Relaxed structures: Ta3IrRh2

Films of Ta3IrRh2 with (101) faces were cut to different thicknesses. Each has the bulk's composition, and bare surfaces. Indices refer to the conventional cell of the ordered crystal (P4/mmm). On the tetragonal axes of the simpler crystal in which Rh and Ir aren't told apart, (101) is of the type {301}. The in-plane lattice was held at the bulk's, and all atoms relaxed.

Ta3IrRh2 (P4/mmm), relaxed in PBEsol:
{"group": "P4/mmm", "cell": {"a": 2.844, "c": 11.465}, "sites": [["Ir", "1d", 0.5, 0.5, 0.5], ["Rh", "2h", 0.5, 0.5, 0.1655], ["Ta", "1a", 0, 0, 0], ["Ta", "2g", 0, 0, 0.3326]]}

The (101) surface of Ta3IrRh2 (P4/mmm), 5.5 Å film, relaxed in r2SCAN:
12
Lattice="11.8418 0 0 0 2.8625 0 0 0 17.6076" pbc="T T F"
Ta 7.576 0 6.555
Rh 1.446 1.431 6.642
Ta 11.115 0 7.519
Ir 5.612 1.431 7.566
Ta 3.241 0 7.955
Rh 8.868 1.431 8.33
Rh 0.915 1.431 9.277
Ta 6.541 0 9.653
Ir 4.17 1.431 10.041
Ta 10.509 0 10.089
Rh 8.336 1.431 10.966
Ta 2.206 0 11.053

The (101) surface of Ta3IrRh2 (P4/mmm), 5.5 Å film, relaxed in PBEsol:
12
Lattice="11.8119 0 0 0 2.8444 0 0 0 17.6076" pbc="T T F"
Ta 7.564 0 6.61
Rh 1.423 1.422 6.639
Ta 11.073 0 7.499
Ir 5.585 1.422 7.577
Ta 3.22 0 7.949
Rh 8.867 1.422 8.371
Rh 0.891 1.422 9.237
Ta 6.537 0 9.658
Ir 4.173 1.422 10.031
Ta 10.497 0 10.108
Ta 2.194 0 10.998
Rh 8.335 1.422 10.968

The (101) surface of Ta3IrRh2 (P4/mmm), 8.3 Å film, relaxed in r2SCAN:
18
Lattice="11.8418 0 0 0 2.8625 0 0 0 20.3683" pbc="T T F"
Ta 7.39 0 6.625
Rh 1.528 1.431 6.691
Ir 5.253 1.431 7.414
Ta 11.271 0 7.564
Rh 9.028 1.431 8.219
Ta 3.079 0 8.317
Ta 6.752 0 9.169
Rh 0.885 1.431 9.346
Ta 10.469 0 10.184
Ir 4.548 1.431 10.184
Rh 8.21 1.431 11.022
Ta 2.344 0 11.199
Ta 6.016 0 12.051
Rh 0.068 1.431 12.149
Ta 9.666 0 12.804
Ir 3.843 1.431 12.954
Ta 1.706 0 13.743
Rh 7.567 1.431 13.677

The (101) surface of Ta3IrRh2 (P4/mmm), 8.3 Å film, relaxed in PBEsol:
18
Lattice="11.8119 0 0 0 2.8444 0 0 0 20.3683" pbc="T T F"
Ta 7.381 0 6.635
Rh 1.507 1.422 6.7
Ir 5.26 1.422 7.441
Ta 11.224 0 7.548
Ta 3.072 0 8.316
Rh 8.995 1.422 8.251
Ta 6.746 0 9.207
Rh 0.865 1.422 9.325
Ta 10.442 0 10.184
Ir 4.536 1.422 10.184
Rh 8.207 1.422 11.043
Ta 2.327 0 11.161
Ta 6.001 0 12.052
Rh 0.078 1.422 12.118
Ta 9.661 0 12.82
Ir 3.812 1.422 12.928
Ta 1.692 0 13.733
Rh 7.566 1.422 13.668

The (101) surface of Ta3IrRh2 (P4/mmm), 11.0 Å film, relaxed in r2SCAN:
24
Lattice="11.8418 0 0 0 2.8625 0 0 0 23.1289" pbc="T T F"
Rh 1.457 1.431 6.563
Ta 7.516 0 6.655
Ir 5.324 1.431 7.347
Ta 11.343 0 7.654
Ta 3.125 0 8.004
Rh 9.114 1.431 8.292
Ta 6.746 0 9.14
Rh 1.137 1.431 9.347
Ir 4.297 1.431 10.045
Ta 10.544 0 10.261
Rh 8.228 1.431 11.046
Ta 2.409 0 11.358
Ta 6 0 11.771
Rh 0.181 1.431 12.083
Ta 9.707 0 12.868
Ir 4.113 1.431 13.084
Rh 7.272 1.431 13.782
Ta 1.663 0 13.989
Rh 11.137 1.431 14.837
Ta 5.284 0 15.125
Ta 8.908 0 15.475
Ir 3.085 1.431 15.782
Ta 0.894 0 16.474
Rh 6.953 1.431 16.566

The (101) surface of Ta3IrRh2 (P4/mmm), 11.0 Å film, relaxed in PBEsol:
24
Lattice="11.8119 0 0 0 2.8444 0 0 0 23.1289" pbc="T T F"
Rh 1.436 1.422 6.609
Ta 7.466 0 6.672
Ir 5.295 1.422 7.397
Ta 11.269 0 7.64
Ta 3.092 0 8.061
Rh 9.056 1.422 8.317
Ta 6.732 0 9.177
Rh 1.061 1.422 9.346
Ir 4.327 1.422 10.076
Ta 10.498 0 10.257
Rh 8.215 1.422 11.065
Ta 2.389 0 11.321
Ta 5.999 0 11.807
Rh 0.173 1.422 12.064
Ta 9.702 0 12.872
Ir 4.061 1.422 13.053
Rh 7.327 1.422 13.783
Ta 1.656 0 13.952
Rh 11.144 1.422 14.812
Ta 5.296 0 15.068
Ta 8.931 0 15.488
Ir 3.093 1.422 15.732
Ta 0.922 0 16.457
Rh 6.952 1.422 16.52
